Monoclinic Y2SeSF2 from first principles

Y2SeSF2 was derived from InSeF (P-1) by replacing In by Y, then making a 1 + 1 superlattice of Se and S (010) planes (on the ordered crystal's own axes).

The geometry is from HSE06 (VASP, 520 eV cutoff) under symmetry constraints. Single-point runs followed with GLLB-SC (GPAW). Values from r2SCAN (VASP) and the machine-learned potential PET-MAD-S 1.6 follow a separate relaxation.

Computing times, on virtual CPUs of a shared Intel Xeon server
Method | k-points | One run
HSE06 (VASP) | 3×2×2 | not given
r2SCAN (VASP) | 6×4×3 | not given
GLLB-SC (GPAW) | 6×4×3 | 2.5 min on 4 CPUs
TASK (VASP) | 6×4×3 | not given
TPSSh (VASP) | 3×2×2 | not given
PET-MAD-S 1.6 | n/a | under 1 s on 1 CPU
One run is the wall time to compute the 12-atom cell from scratch, at fixed geometry with those k-points, plus any analysis of its bands, orbitals and charges, which differs between methods. Semilocal runs correct the energies, forces and stresses of HSE06 (VASP) for a coarse k-mesh, and a single run's time leaves them out.

The formation energy's elemental references include the S8 molecule. The HSE06 k-mesh is coarse, which can put its gap about 0.1 eV off.

Monoclinic, P2/m (No. 10), with a = 6.782 Å, b = 3.965 Å, c = 9.458 Å, β = 106.4°
F 2m (0.094, 0, 0.822), 2n (0.093, 1/2, 0.343)
S 2m (0.331, 0, 0.606)
Se 2n (0.313, 1/2, 0.103)
Y 2m (0.251, 0, 0.305), 2n (0.748, 1/2, 0.212)

Y has 3 F at 2.31 to 2.33, 2 S at 2.72 to 2.77 and 2 Se at 2.83 to 2.88 Å.

At 0 K, PET-MAD-S 1.6 finds no imaginary vibration in a supercell of 48 atoms.

Property | Method and value
Band gap (eV) | HSE06 gives 3.50, r2SCAN gives 2.90, GLLB-SC gives 4.55
Formation energy (eV/atom) | HSE06 gives −3.132, r2SCAN gives −3.234, PET-MAD-S 1.6 gives −3.247
Volume per atom (Å³) | HSE06 gives 20.33, r2SCAN gives 20.31, PET-MAD-S 1.6 gives 20.31
Bulk modulus (GPa) | PET-MAD-S 1.6 gives 68
Harmonic-mean electron mass (m_e) | r2SCAN gives 0.757

In HSE06 the gap is direct in this ordered cell; the valence edge is mainly Se p; the conduction edge is mainly Y d.